MoRuPt4Si6 (Pm)

The starting structure is that of MoPt2Si3 (Pmc2_1), with 1/2 of the Mo replaced by Ru in one ordered arrangement.

Structure relaxed by PBEsol in the program VASP. Relaxed separately: the machine-learned potential PET-OMat-S.

Computing times, on virtual CPUs of a shared server
Method | k-points | One run
PBEsol (VASP) | 6×9×4 | not given
r2SCAN (Quantum ESPRESSO) | 6×9×4 | 9.2 min on 16 CPUs
PET-OMat-S | n/a | under 1 s on 1 CPU
One run is the wall time to compute the 12-atom cell from scratch, at fixed geometry with those k-points, plus any analysis of its bands, orbitals and charges, which differs between methods.

The density of states is a broadened average over interpolated bands, and can be 20% or more from the value at the Fermi level itself. The k-mesh alone can make changes of about 3% in the density of states, so its trend here is hardly resolved.

data_MoRuPt4Si6
_symmetry_space_group_name_H-M 'Pm'
_symmetry_Int_Tables_number 6
_cell_length_a 5.443
_cell_length_b 3.518
_cell_length_c 9.017
_cell_angle_alpha 90
_cell_angle_beta 90.34
_cell_angle_gamma 90
loop_
_atom_site_label
_atom_site_fract_x
_atom_site_fract_y
_atom_site_fract_z
Si1 0.8375 0.5 0.4427
Si2 0.8168 0.5 0.77
Si3 0.655 0 0.1251
Si4 0.3134 0.5 0.5653
Si5 0.3199 0.5 0.2226
Si6 0.1574 0 0.8749
Mo1 0.5046 0 0.3959
Ru1 0.9994 0 0.6072
Pt1 0.0016 0 0.2878
Pt2 0.9963 0.5 0.0291
Pt3 0.4981 0 0.7142
Pt4 0.4972 0.5 0.9654

Property | Method and value
Formation energy (eV/atom) | PBEsol gives −0.685, PET-OMat-S gives −0.591
Volume per atom (Å³) | PBEsol gives 14.39, PET-OMat-S gives 14.82
Bulk modulus (GPa) | PET-OMat-S gives 184
Density of states within 0.4 eV of E_F (states/eV per atom) | PBEsol gives 0.29

It has no band gap in PBEsol, and the states at the Fermi level are mainly Pt d, Ru d and Mo d.

At 0 K, PET-OMat-S finds it unstable, with imaginary vibration in a supercell of 48 atoms (down to 97i cm⁻¹).